Relaxed structures: AgInS2

A uniaxial stress strained AgInS2 along [100]. Positive strain is tensile. The atoms and the rest of the lattice relaxed, so that the only stress is the imposed one.

AgInS2 (I-42d), -1% uniaxial strain along [100], relaxed in HSE06:
{"group": "I2_12_12_1", "cell": {"a": 5.856, "b": 5.938, "c": 11.401}, "sites": [["Ag", "4c", 0, 0.25, 0.6242], ["In", "4c", 0, 0.25, 0.1255], ["S", "4a", 0.2359, 0, 0.25], ["S", "4b", 0.25, 0.4843, 0]]}

AgInS2 (I-42d), -1% uniaxial strain along [100], relaxed in PBEsol:
{"group": "I2_12_12_1", "cell": {"a": 5.743, "b": 5.826, "c": 11.39}, "sites": [["Ag", "4c", 0, 0.25, 0.6244], ["In", "4c", 0, 0.25, 0.1254], ["S", "4a", 0.2466, 0, 0.25], ["S", "4b", 0.25, 0.495, 0]]}

AgInS2 (I-42d), -1% uniaxial strain along [100], relaxed in r2SCAN:
{"group": "I2_12_12_1", "cell": {"a": 5.838, "b": 5.921, "c": 11.38}, "sites": [["Ag", "4c", 0, 0.25, 0.6241], ["In", "4c", 0, 0.25, 0.1255], ["S", "4a", 0.2394, 0, 0.25], ["S", "4b", 0.25, 0.4875, 0]]}

AgInS2 (I-42d), -1% uniaxial strain along [100], relaxed in HISS:
{"group": "I2_12_12_1", "cell": {"a": 5.838, "b": 5.919, "c": 11.313}, "sites": [["Ag", "4c", 0, 0.25, 0.6242], ["In", "4c", 0, 0.25, 0.1255], ["S", "4a", 0.2332, 0, 0.25], ["S", "4b", 0.25, 0.4817, 0]]}

AgInS2 (I-42d), +1% uniaxial strain along [100], relaxed in HSE06:
{"group": "I2_12_12_1", "cell": {"a": 5.891, "b": 5.974, "c": 11.302}, "sites": [["Ag", "4c", 0, 0.25, 0.6242], ["In", "4c", 0, 0.25, 0.1255], ["S", "4a", 0.2355, 0.5, 0.25], ["S", "4b", 0.25, 0.0163, 0]]}

AgInS2 (I-42d), +1% uniaxial strain along [100], relaxed in PBEsol:
{"group": "I2_12_12_1", "cell": {"a": 5.777, "b": 5.859, "c": 11.29}, "sites": [["Ag", "4c", 0, 0.25, 0.6244], ["In", "4c", 0, 0.25, 0.1255], ["S", "4a", 0.2463, 0.5, 0.25], ["S", "4b", 0.25, 0.0054, 0]]}

AgInS2 (I-42d), +1% uniaxial strain along [100], relaxed in r2SCAN:
{"group": "I2_12_12_1", "cell": {"a": 5.873, "b": 5.956, "c": 11.278}, "sites": [["Ag", "4c", 0, 0.25, 0.6241], ["In", "4c", 0, 0.25, 0.1256], ["S", "4a", 0.2389, 0.5, 0.25], ["S", "4b", 0.25, 0.0129, 0]]}

AgInS2 (I-42d), +1% uniaxial strain along [100], relaxed in HISS:
{"group": "I2_12_12_1", "cell": {"a": 5.874, "b": 5.956, "c": 11.211}, "sites": [["Ag", "4c", 0, 0.25, 0.6242], ["In", "4c", 0, 0.25, 0.1255], ["S", "4a", 0.2328, 0.5, 0.25], ["S", "4b", 0.25, 0.0189, 0]]}

AgInS2 (I-42d), +2% uniaxial strain along [100], relaxed in HSE06:
{"group": "I2_12_12_1", "cell": {"a": 5.868, "b": 6.034, "c": 11.252}, "sites": [["Ag", "4c", 0, 0.25, 0.6234], ["In", "4c", 0, 0.25, 0.126], ["S", "4a", 0.236, 0.5, 0.25], ["S", "4b", 0.25, 0.0173, 0]]}

AgInS2 (I-42d), +2% uniaxial strain along [100], relaxed in PBEsol:
{"group": "I2_12_12_1", "cell": {"a": 5.752, "b": 5.917, "c": 11.24}, "sites": [["Ag", "4c", 0, 0.25, 0.6237], ["In", "4c", 0, 0.25, 0.126], ["S", "4a", 0.247, 0.5, 0.25], ["S", "4b", 0.25, 0.0064, 0]]}

AgInS2 (I-42d), +2% uniaxial strain along [100], relaxed in r2SCAN:
{"group": "I2_12_12_1", "cell": {"a": 5.849, "b": 6.015, "c": 11.226}, "sites": [["Ag", "4c", 0, 0.25, 0.6231], ["In", "4c", 0, 0.25, 0.1261], ["S", "4a", 0.2397, 0.5, 0.25], ["S", "4b", 0.25, 0.0141, 0]]}

AgInS2 (I-42d), +2% uniaxial strain along [100], relaxed in HISS:
{"group": "I2_12_12_1", "cell": {"a": 5.852, "b": 6.015, "c": 11.159}, "sites": [["Ag", "4c", 0, 0.25, 0.6233], ["In", "4c", 0, 0.25, 0.126], ["S", "4a", 0.2333, 0.5, 0.25], ["S", "4b", 0.25, 0.0199, 0]]}

AgInS2 (I-42d), +2% uniaxial strain along [100], other dimensions held, relaxed in HSE06:
{"group": "I2_12_12_1", "cell": {"a": 5.915, "b": 6.034, "c": 11.351}, "sites": [["Ag", "4c", 0, 0.25, 0.624], ["In", "4c", 0, 0.25, 0.1257], ["S", "4a", 0.2342, 0.5, 0.25], ["S", "4b", 0.25, 0.018, 0]]}

AgInS2 (I-42d), +2% uniaxial strain along [100], other dimensions held, relaxed in PBEsol:
{"group": "I2_12_12_1", "cell": {"a": 5.801, "b": 5.917, "c": 11.34}, "sites": [["Ag", "4c", 0, 0.25, 0.6241], ["In", "4c", 0, 0.25, 0.1256], ["S", "4a", 0.2456, 0.5, 0.25], ["S", "4b", 0.25, 0.0067, 0]]}

AgInS2 (I-42d), +2% uniaxial strain along [100], other dimensions held, relaxed in r2SCAN:
{"group": "I2_12_12_1", "cell": {"a": 5.897, "b": 6.015, "c": 11.329}, "sites": [["Ag", "4c", 0, 0.25, 0.6238], ["In", "4c", 0, 0.25, 0.1257], ["S", "4a", 0.2379, 0.5, 0.25], ["S", "4b", 0.25, 0.0146, 0]]}

AgInS2 (I-42d), +2% uniaxial strain along [100], other dimensions held, relaxed in HISS:
{"group": "I2_12_12_1", "cell": {"a": 5.897, "b": 6.015, "c": 11.262}, "sites": [["Ag", "4c", 0, 0.25, 0.6239], ["In", "4c", 0, 0.25, 0.1257], ["S", "4a", 0.2314, 0.5, 0.25], ["S", "4b", 0.25, 0.0207, 0]]}
